Relaxed structures: In2Ga2SSe3

In In2Ga2SSe3, every In atom was replaced by Na, Ag, Hg or Tl. Each began in the structure of In2Ga2SSe3, and the atoms and the lattice relaxed within its symmetry.

Ag2Ga2SSe3 (P3m1), unstable to distortion according to a learned potential, relaxed in PBE+D3(BJ) (VASP):
{"group": "P3m1", "cell": {"a": 3.967, "c": 13.881}, "sites": [["Ag", "1b", "1/3", "2/3", 0.6028], ["Ag", "1c", "2/3", "1/3", 0.8602], ["Ga", "1b", "1/3", "2/3", 0.4206], ["Ga", "1c", "2/3", "1/3", 0.0562], ["S", "1a", 0, 0, 0.9047], ["Se", "1a", 0, 0, 0.1408], ["Se", "1c", "2/3", "1/3", 0.3399], ["Se", "1c", "2/3", "1/3", 0.6746]]}

Hg2Ga2SSe3 (P3m1), unstable to distortion according to a learned potential, relaxed in PBE+D3(BJ) (VASP):
{"group": "P3m1", "cell": {"a": 3.722, "c": 15.905}, "sites": [["Ga", "1b", "1/3", "2/3", 0.4202], ["Ga", "1c", "2/3", "1/3", 0.0775], ["Hg", "1b", "1/3", "2/3", 0.579], ["Hg", "1c", "2/3", "1/3", 0.919], ["S", "1a", 0, 0, 0.8165], ["Se", "1a", 0, 0, 0.1531], ["Se", "1c", "2/3", "1/3", 0.3447], ["Se", "1c", "2/3", "1/3", 0.69]]}

Tl2Ga2SSe3 (P3m1), relaxed in PBE+D3(BJ) (VASP):
{"group": "P3m1", "cell": {"a": 3.912, "c": 16.093}, "sites": [["Ga", "1b", "1/3", "2/3", 0.4124], ["Ga", "1c", "2/3", "1/3", 0.0854], ["S", "1a", 0, 0, 0.8414], ["Se", "1a", 0, 0, 0.1546], ["Se", "1c", "2/3", "1/3", 0.3428], ["Se", "1c", "2/3", "1/3", 0.6662], ["Tl", "1b", "1/3", "2/3", 0.576], ["Tl", "1c", "2/3", "1/3", 0.9212]]}

Na2Ga2SSe3 (P3m1), held on the lattice of In2Ga2SSe3, relaxed in PBE+D3(BJ) (VASP):
{"group": "P3m1", "cell": {"a": 3.86, "c": 16.152}, "sites": [["Ga", "1b", "1/3", "2/3", 0.4054], ["Ga", "1c", "2/3", "1/3", 0.0906], ["Na", "1b", "1/3", "2/3", 0.587], ["Na", "1c", "2/3", "1/3", 0.9077], ["S", "1a", 0, 0, 0.81], ["Se", "1a", 0, 0, 0.1646], ["Se", "1c", "2/3", "1/3", 0.3318], ["Se", "1c", "2/3", "1/3", 0.7031]]}
